Relaxed structures: GeSiO4

In GeSiO4 at 5 GPa, every Ge atom was replaced by Ti, Zr or Sn. Each began in the structure of GeSiO4, and the atoms and the lattice relaxed at 5 GPa within its symmetry.

GeSiO4 (F-43m), at 5 GPa, relaxed in PBE (VASP):
{"group": "F-43m", "cell": {"a": 7.63}, "sites": [["Ge", "4d", 0.25, 0.25, 0.75], ["O", "16e", 0.1209, 0.1209, 0.6209], ["Si", "4b", 0, 0, 0.5]]}

GeSiO4 (F-43m), at 5 GPa, relaxed in PBE+SOC (our DFT code):
{"group": "F-43m", "cell": {"a": 7.636}, "sites": [["Ge", "4d", 0.25, 0.25, 0.75], ["O", "16e", 0.1208, 0.1208, 0.6208], ["Si", "4b", 0, 0, 0.5]]}

GeSiO4 (F-43m), at 5 GPa, relaxed in r2SCAN (our DFT code):
{"group": "F-43m", "cell": {"a": 7.572}, "sites": [["Ge", "4d", 0.25, 0.25, 0.75], ["O", "16e", 0.1209, 0.1209, 0.6209], ["Si", "4b", 0, 0, 0.5]]}

TiSiO4 (F-43m), at 5 GPa, relaxed in PBE (VASP):
{"group": "F-43m", "cell": {"a": 7.842}, "sites": [["O", "16e", 0.1187, 0.1187, 0.6187], ["Si", "4b", 0, 0, 0.5], ["Ti", "4d", 0.25, 0.25, 0.75]]}

TiSiO4 (F-43m), at 5 GPa, relaxed in PBE+SOC (our DFT code):
{"group": "F-43m", "cell": {"a": 7.837}, "sites": [["O", "16e", 0.1187, 0.1187, 0.6187], ["Si", "4b", 0, 0, 0.5], ["Ti", "4d", 0.25, 0.25, 0.75]]}

TiSiO4 (F-43m), at 5 GPa, relaxed in r2SCAN (our DFT code):
{"group": "F-43m", "cell": {"a": 7.79}, "sites": [["O", "16e", 0.1185, 0.1185, 0.6185], ["Si", "4b", 0, 0, 0.5], ["Ti", "4d", 0.25, 0.25, 0.75]]}

ZrSiO4 (F-43m), at 5 GPa, relaxed in PBE (VASP):
{"group": "F-43m", "cell": {"a": 8.172}, "sites": [["O", "16e", 0.1139, 0.1139, 0.6139], ["Si", "4b", 0, 0, 0.5], ["Zr", "4d", 0.25, 0.25, 0.75]]}

ZrSiO4 (F-43m), at 5 GPa, relaxed in PBE+SOC (our DFT code):
{"group": "F-43m", "cell": {"a": 8.167}, "sites": [["O", "16e", 0.114, 0.114, 0.614], ["Si", "4b", 0, 0, 0.5], ["Zr", "4d", 0.25, 0.25, 0.75]]}

ZrSiO4 (F-43m), at 5 GPa, relaxed in r2SCAN (our DFT code):
{"group": "F-43m", "cell": {"a": 8.128}, "sites": [["O", "16e", 0.1136, 0.1136, 0.6136], ["Si", "4b", 0, 0, 0.5], ["Zr", "4d", 0.25, 0.25, 0.75]]}

SnSiO4 (F-43m), at 5 GPa, relaxed in PBE (VASP):
{"group": "F-43m", "cell": {"a": 8.061}, "sites": [["O", "16e", 0.1146, 0.1146, 0.6146], ["Si", "4b", 0, 0, 0.5], ["Sn", "4d", 0.25, 0.25, 0.75]]}

SnSiO4 (F-43m), at 5 GPa, relaxed in PBE+SOC (our DFT code):
{"group": "F-43m", "cell": {"a": 8.059}, "sites": [["O", "16e", 0.1146, 0.1146, 0.6146], ["Si", "4b", 0, 0, 0.5], ["Sn", "4d", 0.25, 0.25, 0.75]]}

SnSiO4 (F-43m), at 5 GPa, relaxed in r2SCAN (our DFT code):
{"group": "F-43m", "cell": {"a": 8.002}, "sites": [["O", "16e", 0.1146, 0.1146, 0.6146], ["Si", "4b", 0, 0, 0.5], ["Sn", "4d", 0.25, 0.25, 0.75]]}
